Relaxed structures: Ag2HgSiSSe3

In Ag2HgSiSSe3, one S atom in 4 was replaced by As, Br or Te. All runs used one cell of 32 atoms, in which the atoms and the lattice relaxed.

Ag2HgSiSSe3 (Cm), relaxed in r2SCAN (our DFT code):
{"group": "Cm", "cell": {"a": 8.229, "b": 8.181, "c": 7.162, "beta": 124.49}, "sites": [["Ag", "4b", 0.0224, 0.2255, 0.0015], ["Hg", "2a", 0.4629, 0, 0.5017], ["S", "2a", 0.3769, 0.5, 0.7167], ["Se", "2a", 0.3362, 0, 0.7702], ["Se", "4b", 0.4017, 0.2807, 0.2808], ["Si", "2a", 0.497, 0.5, 0.5225]]}

Ag2HgSiSSe3 (Cm), relaxed in r2SCAN+D3(BJ) (our DFT code):
{"group": "Cm", "cell": {"a": 8.19, "b": 8.11, "c": 7.094, "beta": 124.53}, "sites": [["Ag", "4b", 0.0279, 0.2231, 0.0009], ["Hg", "2a", 0.4562, 0, 0.5035], ["S", "2a", 0.37, 0.5, 0.7122], ["Se", "2a", 0.3346, 0, 0.7762], ["Se", "4b", 0.4049, 0.2794, 0.2801], ["Si", "2a", 0.4947, 0.5, 0.5217]]}

Ag2HgSiSSe3 (Cm), relaxed in HSE03+SOC (our DFT code):
{"group": "Cm", "cell": {"a": 8.132, "b": 8.197, "c": 7.243, "beta": 123.72}, "sites": [["Ag", "4b", 0.492, 0.2672, 0.999], ["Hg", "2a", 0.0109, 0.5, 0.4943], ["S", "2a", 0.1126, 0, 0.2752], ["Se", "2a", 0.1606, 0.5, 0.2453], ["Se", "4b", 0.1054, 0.2194, 0.7161], ["Si", "2a", 0.5, 0.5, 0.4795]]}

Ag2HgSiSSe3 (Cm), relaxed in LDA (CP2K):
{"group": "Cm", "cell": {"a": 8.067, "b": 8.128, "c": 6.989, "beta": 124.77}, "sites": [["Ag", "4b", 0.4863, 0.2693, 0.0009], ["Hg", "2a", 0.0177, 0.5, 0.4907], ["S", "2a", 0.1177, 0, 0.2719], ["Se", "2a", 0.1569, 0.5, 0.2288], ["Se", "4b", 0.1053, 0.2216, 0.7254], ["Si", "2a", 0.0034, 0, 0.4804]]}

As substituting for S in Ag2HgSiSSe3 (Cm), 1 in 4, relaxed in r2SCAN (our DFT code):
32
Lattice="0 8.1998 0 -8.1539 4.0999 5.9623 8.2424 -4.0999 5.9822" pbc="T T T"
As -0.194 8.2 1.354
Se 0.28 4.1 1.637
Hg 1.985 0 2.68
Si -1.961 8.2 2.877
Si 2.203 4.1 2.977
Hg -2.047 4.1 3.149
Se 2.13 2.254 4.306
Se 2.13 5.946 4.306
Se -2.059 1.759 4.369
Se -2.059 6.441 4.369
Ag 0.053 2.215 5.918
Ag 0.053 5.985 5.918
Ag 8.194 -1.966 5.965
Ag 4.12 -1.881 5.986
Ag 4.12 1.881 5.986
Ag 8.194 1.966 5.965
Ag -4.174 6.311 6.009
Ag -4.174 10.089 6.009
Se 0.398 0 7.404
Se -3.713 4.1 7.406
Se 4.475 4.1 7.422
S 3.949 0 7.642
S -0.151 4.1 7.579
S -4.256 8.2 7.65
Si 2.186 0 8.846
Si -1.905 4.1 8.792
Hg 2.212 4.1 8.84
Hg -1.82 8.2 8.919
Se -1.984 2.317 10.242
Se -1.984 5.882 10.242
Se 2.116 1.813 10.255
Se 2.116 6.387 10.255

As substituting for S in Ag2HgSiSSe3 (Cm), 1 in 4, relaxed in PBEsol (our DFT code):
32
Lattice="0 8.1621 0 -8.0979 4.081 5.8579 8.1797 -4.081 5.8691" pbc="T T T"
As -0.188 8.162 1.288
Se 0.253 4.081 1.575
Hg 1.938 0 2.678
Si -1.939 8.162 2.83
Si 2.171 4.081 2.924
Hg -2.053 4.081 3.048
Se -2.041 1.774 4.318
Se 2.116 2.231 4.263
Se 2.116 5.931 4.263
Se -2.041 6.388 4.318
Ag 0.047 2.178 5.818
Ag 0.047 5.984 5.818
Ag 4.102 -1.892 5.888
Ag 4.102 1.892 5.888
Ag -4.109 6.269 5.916
Ag -4.109 10.055 5.916
Se 0.355 0 7.259
Se -3.736 4.081 7.27
Se 4.416 4.081 7.269
S -0.151 4.081 7.393
S 3.925 0 7.457
S -4.223 8.162 7.479
Si -1.905 4.081 8.635
Hg 2.148 4.081 8.645
Si 2.163 0 8.689
Hg -1.864 8.162 8.752
Se 2.128 1.827 10.089
Se -1.969 2.294 10.09
Se -1.969 5.868 10.09
Se 2.128 6.335 10.089
Ag 0.072 2.124 11.68
Ag 0.072 6.038 11.68

As substituting for S in Ag2HgSiSSe3 (Cm), 1 in 4, relaxed in r2SCAN+D3(BJ) (our DFT code):
32
Lattice="0 8.1305 0 -8.0985 4.0652 5.908 8.2014 -4.0652 5.9482" pbc="T T T"
As -0.146 8.13 1.35
Se 0.3 4.065 1.623
Hg 2.079 0 2.589
Si -1.906 8.13 2.86
Si 2.213 4.065 2.972
Hg -1.945 4.065 3.176
Se 2.098 2.214 4.272
Se 2.098 5.917 4.272
Se -2.076 1.735 4.362
Se -2.076 6.396 4.362
Ag 8.065 -1.938 5.934
Ag 8.065 1.938 5.934
Ag 0.019 2.234 5.87
Ag 0.019 5.896 5.87
Ag 4.044 -1.83 5.961
Ag 4.044 1.83 5.961
Ag -4.229 6.289 5.956
Ag -4.229 9.972 5.956
Se 0.453 0 7.306
Se -3.615 4.065 7.275
Se 4.521 4.065 7.333
S 3.987 0 7.641
S -0.081 4.065 7.561
S -4.186 8.13 7.614
Si -1.857 4.065 8.72
Si 2.202 0 8.789
Hg 2.323 4.065 8.784
Hg -1.711 8.13 8.827
Se 2.061 1.807 10.186
Se -2.01 2.287 10.155
Se -2.01 5.844 10.155
Se 2.061 6.323 10.186

As substituting for S in Ag2HgSiSSe3 (Cm), 1 in 4, relaxed in HSE06 (our DFT code):
32
Lattice="0 8.1668 0 -8.1509 4.0834 6.0429 8.2324 -4.0834 6.0536" pbc="T T T"
As -0.186 8.167 1.413
Se 0.25 4.083 1.655
Hg 1.959 0 2.801
Si -1.985 8.167 2.913
Si 2.179 4.083 2.986
Hg -2.142 4.083 3.125
Se 2.134 2.259 4.347
Se 2.134 5.908 4.347
Se -2.029 1.77 4.388
Se -2.029 6.397 4.388
Ag 4.149 -1.921 6.042
Ag 4.149 1.921 6.042
Ag 0.075 2.175 5.999
Ag 0.075 5.992 5.999
Ag -4.102 6.253 6.074
Ag -4.102 10.081 6.074
Se 0.352 0 7.552
Se -3.747 4.083 7.564
Se 4.42 4.083 7.575
S 3.9 0 7.708
S -0.177 4.083 7.677
S -4.28 8.167 7.734
Si -1.918 4.083 8.913
Si 2.163 0 8.956
Hg 2.131 4.083 8.976
Hg -1.899 8.167 9.044
Se 2.141 1.802 10.375
Se -1.961 2.307 10.367
Se -1.961 5.86 10.367
Se 2.141 6.365 10.375
Ag 0.08 2.109 12.066
Ag 0.08 6.057 12.066

As substituting for S in Ag2HgSiSSe3 (Cm), 1 in 4, relaxed in LDA (CP2K):
32
Lattice="0 8.1019 0 -8.0421 4.051 5.8053 8.1224 -4.051 5.8151" pbc="T T T"
As -0.177 8.102 1.287
Se 0.246 4.051 1.549
Hg 1.936 0 2.68
Si -1.923 8.102 2.811
Si 2.15 4.051 2.898
Hg -2.031 4.051 3
Se 2.1 2.213 4.237
Se 2.1 5.889 4.237
Se -2.028 1.768 4.286
Se -2.028 6.333 4.286
Ag 4.082 -1.883 5.835
Ag 4.082 1.883 5.835
Ag 0.042 2.155 5.77
Ag 0.042 5.947 5.77
Ag -4.078 6.218 5.861
Ag -4.078 9.986 5.861
Se 0.345 0 7.19
Se -3.722 4.051 7.203
Se 4.385 4.051 7.199
S -0.156 4.051 7.32
S 3.898 0 7.385
S -4.2 8.102 7.407
Si 2.148 0 8.61
Si -1.896 4.051 8.557
Hg 2.127 4.051 8.554
Hg -1.866 8.102 8.66
Se 2.116 1.822 9.999
Se -1.958 2.272 10.002
Se -1.958 5.83 10.002
Se 2.116 6.28 9.999
Ag 0.075 2.098 11.562
Ag 0.075 6.004 11.562

Br substituting for S in Ag2HgSiSSe3 (Cm), 1 in 4, relaxed in r2SCAN (our DFT code):
32
Lattice="0 8.3859 0 -8.5106 4.1929 5.7832 8.5549 -4.1929 5.737" pbc="T T T"
Se 0.244 4.193 1.545
Br -0.418 8.386 1.485
Si 2.196 4.193 2.778
Si -2.284 8.386 2.838
Hg -2.217 4.193 2.919
Hg 2.762 0 3.088
Se -2.186 1.806 4.208
Se 2.069 2.37 4.171
Se 2.069 6.015 4.171
Se -2.186 6.579 4.208
Ag 4.191 -1.96 5.68
Ag 4.191 1.96 5.68
Ag -0.061 2.233 5.75
Ag -0.061 6.153 5.75
Ag -4.291 6.505 5.852
Ag -4.291 10.267 5.852
Se 0.411 0 7.127
Se -3.739 4.193 7.052
Se 4.527 4.193 7.125
S 4.016 0 7.267
S -0.178 4.193 7.334
S -4.526 8.386 7.444
Si 2.258 0 8.474
Si -1.967 4.193 8.484
Hg 2.219 4.193 8.638
Hg -1.836 8.386 8.696
Se 2.262 1.802 9.91
Se -2.147 2.391 9.904
Se -2.147 5.995 9.904
Se 2.262 6.584 9.91
Ag 0.105 2.429 11.188
Ag 0.105 5.957 11.188

Br substituting for S in Ag2HgSiSSe3 (Cm), 1 in 4, relaxed in PBEsol (our DFT code):
32
Lattice="0 8.3485 0 -8.4061 4.1743 5.6734 8.4536 -4.1743 5.6337" pbc="T T T"
Br -0.362 8.349 1.442
Se 0.239 4.174 1.459
Si 2.185 4.174 2.721
Hg -2.147 4.174 2.84
Si -2.251 8.349 2.786
Hg 2.759 0 3.071
Se 2.039 2.345 4.114
Se 2.039 6.003 4.114
Se -2.156 1.823 4.15
Se -2.156 6.526 4.15
Ag 4.137 -1.941 5.59
Ag 4.137 1.941 5.59
Ag -0.066 2.209 5.658
Ag -0.066 6.139 5.658
Ag -4.239 6.454 5.744
Ag -4.239 10.243 5.744
Se -3.716 4.174 6.898
Se 4.461 4.174 6.948
Se 0.38 0 6.966
S 4.006 0 7.119
S -0.149 4.174 7.155
S -4.421 8.349 7.265
Si 2.235 0 8.327
Si -1.933 4.174 8.336
Hg 2.184 4.174 8.455
Hg -1.855 8.349 8.505
Se -2.13 2.357 9.742
Se -2.13 5.992 9.742
Se 2.23 1.817 9.752
Se 2.23 6.532 9.752
Ag 0.08 2.329 11.013
Ag 0.08 6.019 11.013

Br substituting for S in Ag2HgSiSSe3 (Cm), 1 in 4, relaxed in r2SCAN+D3(BJ) (our DFT code):
32
Lattice="0 8.3347 0 -8.4563 4.1673 5.7201 8.4986 -4.1673 5.6719" pbc="T T T"
Se 0.263 4.167 1.471
Br -0.357 8.335 1.495
Si 2.173 4.167 2.764
Si -2.259 8.335 2.807
Hg -2.108 4.167 2.857
Hg 2.773 0 2.997
Se 2.005 2.332 4.114
Se 2.005 6.003 4.114
Se -2.2 1.805 4.165
Se -2.2 6.53 4.165
Ag 4.107 -1.923 5.604
Ag 4.107 1.923 5.604
Ag -0.107 2.239 5.701
Ag -0.107 6.095 5.701
Ag -4.297 6.489 5.81
Ag -4.297 10.18 5.81
Se -3.673 4.167 6.927
Se 0.443 0 7.018
Se 4.529 4.167 6.996
S 4.035 0 7.207
S -0.136 4.167 7.288
S -4.471 8.335 7.416
Si 2.269 0 8.386
Si -1.941 4.167 8.401
Hg 2.277 4.167 8.535
Hg -1.758 8.335 8.591
Se 2.233 1.795 9.815
Se -2.17 2.363 9.797
Se -2.17 5.972 9.797
Se 2.233 6.539 9.815
Ag 0.057 2.315 11.082
Ag 0.057 6.02 11.082

Br substituting for S in Ag2HgSiSSe3 (Cm), 1 in 4, relaxed in HSE06 (our DFT code):
32
Lattice="0 8.3358 0 -8.4815 4.1679 5.9197 8.5124 -4.1679 5.8531" pbc="T T T"
Se 0.243 4.168 1.587
Br -0.462 8.336 1.578
Si 2.195 4.168 2.826
Hg -2.231 4.168 2.932
Si -2.301 8.336 2.942
Hg 2.769 0 3.194
Se 2.09 2.363 4.244
Se 2.09 5.973 4.244
Se -2.176 1.819 4.291
Se -2.176 6.517 4.291
Ag 4.206 -1.972 5.816
Ag 4.206 1.972 5.816
Ag -0.026 2.194 5.856
Ag -0.026 6.142 5.856
Ag -4.269 6.435 5.961
Ag -4.269 10.237 5.961
Se 0.364 0 7.331
Se -3.748 4.168 7.276
Se 4.471 4.168 7.339
S 3.964 0 7.433
S -0.199 4.168 7.489
S -4.52 8.336 7.581
Si 2.221 0 8.666
Si -1.962 4.168 8.687
Hg 2.148 4.168 8.783
Hg -1.919 8.336 8.832
Se 2.237 1.807 10.095
Se -2.127 2.367 10.108
Se -2.127 5.969 10.108
Se 2.237 6.529 10.095
Ag 0.107 2.412 11.457
Ag 0.107 5.924 11.457

Br substituting for S in Ag2HgSiSSe3 (Cm), 1 in 4, relaxed in LDA (CP2K):
32
Lattice="0 8.3001 0 -8.3451 4.1501 5.5967 8.3878 -4.1501 5.5511" pbc="T T T"
Se 0.249 4.15 1.388
Br -0.284 8.3 1.465
Si 2.161 4.15 2.68
Hg -2.091 4.15 2.752
Si -2.233 8.3 2.76
Hg 2.734 0 3.048
Se -2.154 1.828 4.093
Se 2.001 2.334 4.062
Se 2.001 5.966 4.062
Se -2.154 6.472 4.093
Ag 4.099 -1.92 5.49
Ag 4.099 1.92 5.49
Ag -0.086 2.19 5.586
Ag -0.086 6.11 5.586
Ag -4.222 6.399 5.666
Ag -4.222 10.201 5.666
Se -3.691 4.15 6.812
Se 4.448 4.15 6.815
Se 0.368 0 6.863
S 3.98 0 7.011
S -0.144 4.15 7.053
S -4.39 8.3 7.158
Si 2.221 0 8.211
Si -1.91 4.15 8.236
Hg 2.188 4.15 8.299
Hg -1.87 8.3 8.357
Se 2.2 1.819 9.611
Se -2.111 2.33 9.617
Se -2.111 5.97 9.617
Se 2.2 6.481 9.611
Ag 0.064 2.204 10.91
Ag 0.064 6.096 10.91

Te substituting for S in Ag2HgSiSSe3 (Cm), 1 in 4, relaxed in r2SCAN (our DFT code) (doubtful):
32
Lattice="0 8.2576 0 -8.2244 4.1288 5.9896 8.2861 -4.1288 5.971" pbc="T T T"
Te -0.157 8.258 1.4
Se 0.319 4.129 1.605
Hg 2.214 0 2.89
Si 2.183 4.129 2.974
Si -2.098 8.258 2.984
Hg -1.95 4.129 3.061
Se -2.137 1.803 4.402
Se 2.114 2.304 4.364
Se 2.114 5.954 4.364
Se -2.137 6.454 4.402
Ag -0.012 2.203 5.932
Ag -0.012 6.055 5.932
Ag 4.137 -1.904 6.013
Ag 4.137 1.904 6.013
Ag -4.242 6.395 6.065
Ag -4.242 10.12 6.065
Se 0.403 0 7.414
Se -3.762 4.129 7.388
Se 4.452 4.129 7.448
S 3.987 0 7.641
S -0.205 4.129 7.57
S -4.313 8.258 7.721
Si 2.217 0 8.836
Si -1.957 4.129 8.789
Hg 2.15 4.129 8.825
Hg -1.794 8.258 8.959
Se 2.152 1.83 10.227
Se -2.071 2.342 10.23
Se -2.071 5.916 10.23
Se 2.152 6.428 10.227
Ag 0.038 2.235 11.757
Ag 0.038 6.022 11.757

Te substituting for S in Ag2HgSiSSe3 (Cm), 1 in 4, relaxed in PBEsol (our DFT code):
32
Lattice="0 8.2353 0 -8.1706 4.1177 5.8713 8.2277 -4.1177 5.8472" pbc="T T T"
Te -0.15 8.235 1.342
Se 0.275 4.118 1.539
Hg 2.174 0 2.868
Si 2.151 4.118 2.905
Si -2.089 8.235 2.931
Hg -2.011 4.118 2.964
Se -2.103 1.821 4.338
Se 2.102 2.291 4.305
Se 2.102 5.945 4.305
Se -2.103 6.415 4.338
Ag 0 2.173 5.831
Ag 0 6.062 5.831
Ag 4.131 -1.919 5.892
Ag 4.131 1.919 5.892
Ag -4.164 6.348 5.953
Ag -4.164 10.123 5.953
Se -3.775 4.118 7.24
Se 0.346 0 7.256
Se 4.394 4.118 7.27
S 3.947 0 7.428
S -0.207 4.118 7.371
S -4.288 8.235 7.512
Si -1.952 4.118 8.627
Hg 2.087 4.118 8.617
Si 2.181 0 8.66
Hg -1.875 8.235 8.761
Se 2.169 1.847 10.04
Se 2.169 6.389 10.04
Se -2.041 2.322 10.065
Se -2.041 5.914 10.065
Ag 0.081 2.22 11.513
Ag 0.081 6.016 11.513

Te substituting for S in Ag2HgSiSSe3 (Cm), 1 in 4, relaxed in r2SCAN+D3(BJ) (our DFT code):
32
Lattice="0 8.197 0 -8.1662 4.0985 5.9421 8.2378 -4.0985 5.9377" pbc="T T T"
Te -0.128 8.197 1.39
Se 0.335 4.098 1.596
Hg 2.247 0 2.857
Si 2.187 4.098 2.969
Si -2.065 8.197 2.96
Hg -1.894 4.098 3.067
Se 2.094 2.275 4.345
Se 2.094 5.922 4.345
Se -2.142 1.788 4.384
Se -2.142 6.409 4.384
Ag -0.036 2.201 5.888
Ag -0.036 5.996 5.888
Ag 4.096 -1.868 5.982
Ag 4.096 1.868 5.982
Ag -4.257 6.368 6.022
Ag -4.257 10.025 6.022
Se 0.435 0 7.337
Se -3.707 4.098 7.294
Se 4.458 4.098 7.373
S -0.169 4.098 7.528
S 4.003 0 7.62
S -4.249 8.197 7.685
Si -1.929 4.098 8.721
Si 2.222 0 8.783
Hg 2.189 4.098 8.752
Hg -1.726 8.197 8.882
Se 2.121 1.823 10.165
Se -2.075 2.317 10.151
Se -2.075 5.88 10.151
Se 2.121 6.374 10.165
Ag 0.006 2.231 11.679
Ag 0.006 5.966 11.679

Te substituting for S in Ag2HgSiSSe3 (Cm), 1 in 4, relaxed in HSE06 (our DFT code):
32
Lattice="0 8.243 0 -8.2031 4.1215 6.0648 8.2621 -4.1215 6.0424" pbc="T T T"
Te -0.169 8.243 1.445
Se 0.296 4.122 1.638
Hg 2.176 0 2.959
Si 2.163 4.122 2.991
Si -2.109 8.243 3.02
Hg -2.006 4.122 3.059
Se -2.108 1.809 4.425
Se 2.122 2.307 4.394
Se 2.122 5.936 4.394
Se -2.108 6.434 4.425
Ag 0.018 2.168 6.008
Ag 0.018 6.075 6.008
Ag 4.152 -1.932 6.073
Ag 4.152 1.932 6.073
Ag -4.179 6.346 6.127
Ag -4.179 10.14 6.127
Se -3.778 4.122 7.541
Se 0.36 0 7.556
Se 4.404 4.122 7.582
S 3.943 0 7.718
S -0.222 4.122 7.663
S -4.324 8.243 7.792
Si 2.192 0 8.946
Si -1.955 4.122 8.91
Hg 2.092 4.122 8.948
Hg -1.871 8.243 9.069
Se 2.162 1.826 10.337
Se 2.162 6.417 10.337
Se -2.036 2.338 10.351
Se -2.036 5.905 10.351
Ag 0.072 2.211 11.916
Ag 0.072 6.032 11.916

Te substituting for S in Ag2HgSiSSe3 (Cm), 1 in 4, relaxed in HSE03+SOC (our DFT code):
32
Lattice="0 8.2327 0 -8.1911 4.1163 6.0776 8.2509 -4.1163 6.0563" pbc="T T T"
Te -0.162 8.233 1.447
Se 0.289 4.116 1.643
Hg 2.172 0 2.966
Si 2.159 4.116 2.997
Si -2.105 8.233 3.027
Hg -2.007 4.116 3.065
Se -2.104 1.812 4.434
Se 2.119 2.299 4.401
Se 2.119 5.934 4.401
Se -2.104 6.42 4.434
Ag 0.019 2.166 6.022
Ag 0.019 6.066 6.022
Ag 4.146 -1.929 6.087
Ag 4.146 1.929 6.087
Ag -4.171 6.339 6.141
Ag -4.171 10.126 6.141
Se 0.355 0 7.574
Se -3.776 4.116 7.56
Se 4.393 4.116 7.6
S 3.942 0 7.736
S -0.216 4.116 7.681
S -4.314 8.233 7.809
Si -1.95 4.116 8.93
Si 2.189 0 8.967
Hg 2.089 4.116 8.968
Hg -1.867 8.233 9.09
Se 2.162 1.829 10.359
Se -2.033 2.33 10.373
Se -2.033 5.903 10.373
Se 2.162 6.404 10.359
Ag 0.074 2.21 11.941
Ag 0.074 6.022 11.941

Te substituting for S in Ag2HgSiSSe3 (Cm), 1 in 4, relaxed in LDA (CP2K):
32
Lattice="0 8.1736 0 -8.1157 4.0868 5.8158 8.1736 -4.0868 5.7936" pbc="T T T"
Te -0.145 8.174 1.325
Se 0.263 4.087 1.533
Hg 2.158 0 2.868
Hg -2.014 4.087 2.936
Si 2.136 4.087 2.883
Si -2.077 8.174 2.902
Se -2.087 1.811 4.306
Se 2.093 2.272 4.282
Se 2.093 5.902 4.282
Se -2.087 6.362 4.306
Ag 4.122 -1.91 5.834
Ag 4.122 1.91 5.834
Ag 0.001 2.152 5.778
Ag 0.001 6.022 5.778
Ag -4.131 6.292 5.897
Ag -4.131 10.056 5.897
Se 0.335 0 7.184
Se -3.765 4.087 7.176
Se 4.358 4.087 7.198
S 3.919 0 7.348
S -0.215 4.087 7.29
S -4.261 8.174 7.436
Si -1.943 4.087 8.547
Hg 2.06 4.087 8.524
Si 2.166 0 8.577
Hg -1.881 8.174 8.664
Se 2.165 1.841 9.944
Se 2.165 6.332 9.944
Se -2.018 2.298 9.975
Se -2.018 5.876 9.975
Ag 0.097 2.222 11.397
Ag 0.097 5.951 11.397
